Relaxed structures: AgAu3Cu2Sn2

Biaxial strain was applied to AgAu3Cu2Sn2 in the (001) plane. Positive strain is tensile. Indices refer to the conventional cell of the ordered crystal (Pm). The atoms and the rest of the lattice relaxed, so that the only stress is the imposed one.

AgAu3Cu2Sn2 (Pm), -3% biaxial strain in the (001) plane, relaxed in PBE (VASP):
{"group": "Pm", "cell": {"a": 5.343, "b": 4.126, "c": 6.819, "beta": 100.38}, "sites": [["Ag", "1a", 0.6654, 0, 0.9585], ["Au", "1a", 0.142, 0, 0.8447], ["Au", "1b", 0.3921, 0.5, 0.114], ["Au", "1b", 0.7721, 0.5, 0.7058], ["Cu", "1a", 0.1671, 0, 0.2627], ["Cu", "1b", 0.9081, 0.5, 0.1577], ["Sn", "1a", 0.7028, 0, 0.3998], ["Sn", "1b", 0.2504, 0.5, 0.5569]]}

AgAu3Cu2Sn2 (Pm), -1.5% biaxial strain in the (001) plane, relaxed in PBE (VASP):
{"group": "Pm", "cell": {"a": 5.426, "b": 4.19, "c": 6.666, "beta": 101.01}, "sites": [["Ag", "1a", 0.6587, 0, 0.9558], ["Au", "1a", 0.1371, 0, 0.844], ["Au", "1b", 0.3969, 0.5, 0.1199], ["Au", "1b", 0.7713, 0.5, 0.7068], ["Cu", "1a", 0.1654, 0, 0.2617], ["Cu", "1b", 0.9122, 0.5, 0.1501], ["Sn", "1a", 0.7072, 0, 0.4007], ["Sn", "1b", 0.2512, 0.5, 0.5609]]}

AgAu3Cu2Sn2 (Pm), +1.5% biaxial strain in the (001) plane, relaxed in PBE (VASP):
{"group": "Pm", "cell": {"a": 5.591, "b": 4.318, "c": 6.39, "beta": 102.59}, "sites": [["Ag", "1a", 0.6561, 0, 0.9531], ["Au", "1a", 0.1346, 0, 0.8306], ["Au", "1b", 0.3927, 0.5, 0.1199], ["Au", "1b", 0.7749, 0.5, 0.7108], ["Cu", "1a", 0.1605, 0, 0.2573], ["Cu", "1b", 0.912, 0.5, 0.1572], ["Sn", "1a", 0.7113, 0, 0.4053], ["Sn", "1b", 0.258, 0.5, 0.5658]]}

AgAu3Cu2Sn2 (Pm), +3% biaxial strain in the (001) plane, relaxed in PBE (VASP):
{"group": "Pm", "cell": {"a": 5.673, "b": 4.381, "c": 6.276, "beta": 104.3}, "sites": [["Ag", "1a", 0.6593, 0, 0.9475], ["Au", "1a", 0.1381, 0, 0.8237], ["Au", "1b", 0.3852, 0.5, 0.1193], ["Au", "1b", 0.7847, 0.5, 0.7121], ["Cu", "1a", 0.153, 0, 0.2562], ["Cu", "1b", 0.9067, 0.5, 0.1661], ["Sn", "1a", 0.7062, 0, 0.4039], ["Sn", "1b", 0.2669, 0.5, 0.5712]]}

AgAu3Cu2Sn2 (Pm), +3% biaxial strain in the (001) plane, other dimensions held, relaxed in PBE (VASP):
{"group": "Pm", "cell": {"a": 5.674, "b": 4.381, "c": 6.533, "beta": 102.14}, "sites": [["Ag", "1a", 0.6527, 0, 0.9565], ["Au", "1a", 0.1319, 0, 0.8328], ["Au", "1b", 0.3965, 0.5, 0.1264], ["Au", "1b", 0.7694, 0.5, 0.7122], ["Cu", "1a", 0.1591, 0, 0.2498], ["Cu", "1b", 0.9167, 0.5, 0.1478], ["Sn", "1a", 0.7197, 0, 0.4075], ["Sn", "1b", 0.254, 0.5, 0.567]]}
